Hf2ZnNi3Al2 (P-4m2)

Hf2ZnNi3Al2 was built from Hf2PdNi3Al2 (P-4m2) by replacing Pd by Zn.

We optimised the atoms and lattice with plane-wave r2SCAN in our DFT code, keeping the symmetry. For comparison we relaxed it with the hybrid HSE06 (our DFT code) and PBEsol (our DFT code).

Computing times, on virtual CPUs of a shared AMD EPYC server
Method | k-points | One run
r2SCAN (our DFT code) | 9×9×7 | 56 s on 1 CPU
PBEsol (our DFT code) | 9×9×7 | 63 s on 1 CPU
r2SCAN-L (VASP) | 9×9×7 | not given
r2SCAN+rVV10 (our DFT code) | 9×9×7 | 54 s on 1 CPU
HSE06 (our DFT code) | 7×7×6 | 61 s on 6 CPUs
HISS+SOC (our DFT code) | 7×7×6 | 3.2 min on 16 CPUs
One run is the wall time to compute the 8-atom cell from scratch, at fixed geometry with those k-points, plus any analysis of its bands, orbitals and charges, which differs between methods.

The properties listed below are for a state with no moment on Ni. The resistivity is only the part that phonons cause in a perfect, ordered crystal, by the Boltzmann equation with harmonic phonons and no thermal expansion. In tests, half of 74 compounds measured 1.1 to 2 times r2SCAN's value, or 1.2 to 2.1 times PBEsol's, in part from their defects. A quarter measured more, carbides often several times as much, and a few about a third less than was computed. Spin-orbit coupling is left out, and can matter with Hf: in tests with Ta, W, Re, Ir and Pt, leaving it out put the resistivity 4 to 36% low. The mean over directions is the inverse of the mean conductivity, and is near a polycrystal's value. HSE06 tends to make a metal's bands too wide and its moments too large, so a GGA is often nearer to measurement.

Property | Method and value
Formation energy (eV/atom) | r2SCAN gives −0.545, HSE06 gives −0.544, PBEsol gives −0.544
Volume per atom (Å³) | r2SCAN gives 14.25, HSE06 gives 14.39, PBEsol gives 14.10
Resistivity from phonons at 300 K (mean over directions), in μΩ cm | r2SCAN gives 45.9, PBEsol gives 43.0
Bulk modulus (GPa) | PBEsol gives 159

It has no band gap in r2SCAN, and the states at the Fermi level are mainly Ni d and Hf d. It has none in HSE06 or HISS+SOC either.

At 0 K, r2SCAN finds no imaginary vibration in a supercell of 144 atoms.

The crystal is tetragonal (P-4m2). Its primitive cell in fractional coordinates:
a, b, c = 4.315, 4.315, 6.122 Å; α, β, γ = 90°, 90°, 90°
Al 0 0.5 0.7554
Al 0.5 0 0.2446
Ni 0 0 0
Ni 0.5 0.5 0
Ni 0.5 0.5 0.5
Zn 0 0 0.5
Hf 0 0.5 0.2401
Hf 0.5 0 0.7599